Crystal record: PrFe6In3Al (R-3c)

The starting structure is that of TmAu3Al7 (R-3c), with Tm replaced by Pr, the Al on one of its sites replaced by Fe, and Au replaced by In.

Method
VASP relaxed the atoms and the lattice in PBE, with PBE PAW potentials (Al, Fe_pv, In_d, Pr_3), a 520 eV cutoff, Gaussian smearing of 0.1 eV and 4×4×4 k-points along the computed cell's own vectors. The spins are collinear and spin–orbit coupling is left out, so no moment has an orbital part. An atom's moment is the part within a sphere round it, so the atoms' moments needn't add up to the cell's. In a test, such moments on V to Ni lay typically 0.2 to 0.4 μB from measured ordered moments. In a test, a search of spin orders like the one below ended with antiparallel spins for three in four known antiferromagnets, and with parallel ones for seven in eight ferromagnets.

Computing times, on virtual CPUs of a shared Intel Xeon server
Method | k-points | Work | Runs | Total CPU time
PBE (VASP) | 4×4×4 | 1 cell of 22 atoms, relaxed | 5 | 7.7 h
A total includes any relaxation, mostly from another method's geometry, and further runs for band edges, spin states, other properties or references, whose cells and meshes can differ.

A machine-learned potential finds that the relaxed structure, once disturbed, distorts and gains about 172 meV per atom or more. The 4f electrons of Pr are frozen in the core, as in Pr³⁺, so no computed moment includes theirs. By Hund's rules the free ion has 3.2 μB, from spin and orbit together, and a crystal's field can lower that. The PBE formation energy is against the pure elements, each relaxed by the same method, and has no fitted corrections. In a test on known compounds, such values lay typically 0.05 eV per atom from measured enthalpies, and over 0.18 in one case of ten.

Results
Net spin moment of the 22-atom cell, without the 4f electrons of Pr: PBE gives 27.58 μB
Formation energy: PBE gives 0.276 eV/atom
Volume: PBE gives 18.61 Å³ per atom

In PBE the state given has parallel spins, and no gap or one of under 0.1 eV. Its spins started with sizes of 3 μB on Fe. The crystal was first relaxed from a start with parallel spins, and two other patterns of signs were then tried at that geometry. The first state is the one given. The nearest other had antiparallel spins that cancel, and lay 19 meV per atom of Fe above it. An order that wasn't tried may lie lower. The relaxation kept the symmetry of the atoms and their starting spins. Any distortions of under 0.02 Å were then averaged out.

As the formation energy is positive, the crystal is unstable against its elements in this method.

Structure
The crystal is trigonal (R-3c). Its 22-atom cell in extended XYZ format, in Å:
22
Lattice="3.8989 2.2511 7.7744 -3.8989 2.2511 7.7744 0 -4.5021 7.7744" pbc="T T T"
Al 0 0 5.831
Al 0 0 17.492
Fe 3.253 -1.025 12.029
Fe -2.514 -2.305 12.029
Fe -0.739 3.33 12.029
Fe 1.385 0.054 15.181
Fe -0.646 -1.226 15.181
Fe -0.739 1.172 15.181
Fe -3.253 1.025 11.294
Fe 2.514 2.305 11.294
Fe 0.739 -1.172 8.142
Fe 0.646 1.226 8.142
Fe -1.385 -0.054 8.142
Fe 0.739 -3.33 11.294
In -1.381 2.111 9.718
In 2.518 0.14 9.718
In -1.137 -2.251 9.718
In 1.381 -2.111 13.605
In -2.518 -0.14 13.605
In 1.137 2.251 13.605
Pr 0 0 0
Pr 0 0 11.662

Spin moments in μB, without the 4f electrons of Pr, in the same order of atoms:
PBE: −0.04 −0.04 2.44 2.44 2.44 2.44 2.44 2.44 2.44 2.44 2.44 2.44 2.44 2.44 −0.11 −0.11 −0.11 −0.11 −0.11 −0.11 −0.14 −0.14